Relaxed structures: HfZrGe2O8

Biaxial strain was applied to HfZrGe2O8 in the (100) plane. Positive strain is tensile. The atoms and the rest of the lattice relaxed, so that the only stress is the imposed one.

HfZrGe2O8 (I-4m2), -3% biaxial strain in the (100) plane, relaxed in r2SCAN:
{"group": "Imm2", "cell": {"a": 6.491, "b": 6.818, "c": 6.079}, "sites": [["Ge", "2a", 0, 0, 0.4931], ["Ge", "2b", 0, 0.5, 0.7568], ["Hf", "2b", 0, 0.5, 0.254], ["O", "4c", 0.1881, 0.5, 0.5574], ["O", "4c", 0.1896, 0, 0.6909], ["O", "4d", 0, 0.1895, 0.307], ["O", "4d", 0, 0.3122, 0.9448], ["Zr", "2a", 0, 0, 0.9957]]}

HfZrGe2O8 (I-4m2), -3% biaxial strain in the (100) plane, relaxed in PBEsol:
{"group": "Imm2", "cell": {"a": 6.489, "b": 6.818, "c": 6.069}, "sites": [["Ge", "2a", 0, 0, 0.4928], ["Ge", "2b", 0, 0.5, 0.7572], ["Hf", "2b", 0, 0.5, 0.254], ["O", "4c", 0.188, 0.5, 0.5554], ["O", "4c", 0.1891, 0, 0.6933], ["O", "4d", 0, 0.1893, 0.3042], ["O", "4d", 0, 0.3122, 0.9473], ["Zr", "2a", 0, 0, 0.9958]]}

HfZrGe2O8 (I-4m2), -1.5% biaxial strain in the (100) plane, relaxed in r2SCAN:
{"group": "Imm2", "cell": {"a": 6.591, "b": 6.753, "c": 6.173}, "sites": [["Ge", "2a", 0, 0, 0.4968], ["Ge", "2b", 0, 0.5, 0.7532], ["Hf", "2b", 0, 0.5, 0.252], ["O", "4c", 0.1874, 0.5, 0.5566], ["O", "4c", 0.1889, 0, 0.6918], ["O", "4d", 0, 0.1888, 0.3073], ["O", "4d", 0, 0.3129, 0.9444], ["Zr", "2a", 0, 0, 0.9979]]}

HfZrGe2O8 (I-4m2), -1.5% biaxial strain in the (100) plane, relaxed in PBEsol:
{"group": "Imm2", "cell": {"a": 6.589, "b": 6.752, "c": 6.163}, "sites": [["Ge", "2a", 0, 0, 0.4966], ["Ge", "2b", 0, 0.5, 0.7534], ["Hf", "2b", 0, 0.5, 0.252], ["O", "4c", 0.1872, 0.5, 0.5543], ["O", "4c", 0.1885, 0, 0.6944], ["O", "4d", 0, 0.1884, 0.3045], ["O", "4d", 0, 0.313, 0.9469], ["Zr", "2a", 0, 0, 0.9979]]}

HfZrGe2O8 (I-4m2), +1.5% biaxial strain in the (100) plane, relaxed in r2SCAN:
{"group": "Imm2", "cell": {"a": 6.632, "b": 6.792, "c": 6.361}, "sites": [["Ge", "2a", 0, 0, 0.4971], ["Ge", "2b", 0, 0.5, 0.7529], ["Hf", "2b", 0, 0.5, 0.2523], ["O", "4c", 0.1866, 0.5, 0.5572], ["O", "4c", 0.1882, 0, 0.6913], ["O", "4d", 0, 0.1879, 0.3082], ["O", "4d", 0, 0.3138, 0.9434], ["Zr", "2a", 0, 0, 0.9976]]}

HfZrGe2O8 (I-4m2), +1.5% biaxial strain in the (100) plane, relaxed in PBEsol:
{"group": "Imm2", "cell": {"a": 6.629, "b": 6.79, "c": 6.351}, "sites": [["Ge", "2a", 0, 0, 0.4969], ["Ge", "2b", 0, 0.5, 0.753], ["Hf", "2b", 0, 0.5, 0.2522], ["O", "4c", 0.1863, 0.5, 0.5547], ["O", "4c", 0.1876, 0, 0.6941], ["O", "4d", 0, 0.1873, 0.3051], ["O", "4d", 0, 0.314, 0.9462], ["Zr", "2a", 0, 0, 0.9977]]}

HfZrGe2O8 (I-4m2), +3% biaxial strain in the (100) plane, relaxed in r2SCAN:
{"group": "Imm2", "cell": {"a": 6.573, "b": 6.892, "c": 6.455}, "sites": [["Ge", "2a", 0, 0, 0.4945], ["Ge", "2b", 0, 0.5, 0.7555], ["Hf", "2b", 0, 0.5, 0.2551], ["O", "4c", 0.1868, 0.5, 0.5582], ["O", "4c", 0.1884, 0, 0.6904], ["O", "4d", 0, 0.1876, 0.3093], ["O", "4d", 0, 0.3141, 0.9422], ["Zr", "2a", 0, 0, 0.9948]]}

HfZrGe2O8 (I-4m2), +3% biaxial strain in the (100) plane, relaxed in PBEsol:
{"group": "Imm2", "cell": {"a": 6.57, "b": 6.89, "c": 6.444}, "sites": [["Ge", "2a", 0, 0, 0.4942], ["Ge", "2b", 0, 0.5, 0.7558], ["Hf", "2b", 0, 0.5, 0.2549], ["O", "4c", 0.1865, 0.5, 0.5557], ["O", "4c", 0.1876, 0, 0.6931], ["O", "4d", 0, 0.187, 0.3059], ["O", "4d", 0, 0.3144, 0.9454], ["Zr", "2a", 0, 0, 0.9949]]}

HfZrGe2O8 (I-4m2), +3% biaxial strain in the (100) plane, other dimensions held, relaxed in r2SCAN:
{"group": "Imm2", "cell": {"a": 6.692, "b": 6.892, "c": 6.455}, "sites": [["Ge", "2a", 0, 0, 0.4968], ["Ge", "2b", 0, 0.5, 0.7532], ["Hf", "2b", 0, 0.5, 0.2527], ["O", "4c", 0.186, 0.5, 0.5574], ["O", "4c", 0.1876, 0, 0.6911], ["O", "4d", 0, 0.1868, 0.3087], ["O", "4d", 0, 0.3149, 0.9429], ["Zr", "2a", 0, 0, 0.9972]]}

HfZrGe2O8 (I-4m2), +3% biaxial strain in the (100) plane, other dimensions held, relaxed in PBEsol:
{"group": "Imm2", "cell": {"a": 6.69, "b": 6.89, "c": 6.444}, "sites": [["Ge", "2a", 0, 0, 0.4966], ["Ge", "2b", 0, 0.5, 0.7534], ["Hf", "2b", 0, 0.5, 0.2525], ["O", "4c", 0.1857, 0.5, 0.5547], ["O", "4c", 0.1869, 0, 0.6941], ["O", "4d", 0, 0.1862, 0.3054], ["O", "4d", 0, 0.3152, 0.9459], ["Zr", "2a", 0, 0, 0.9973]]}
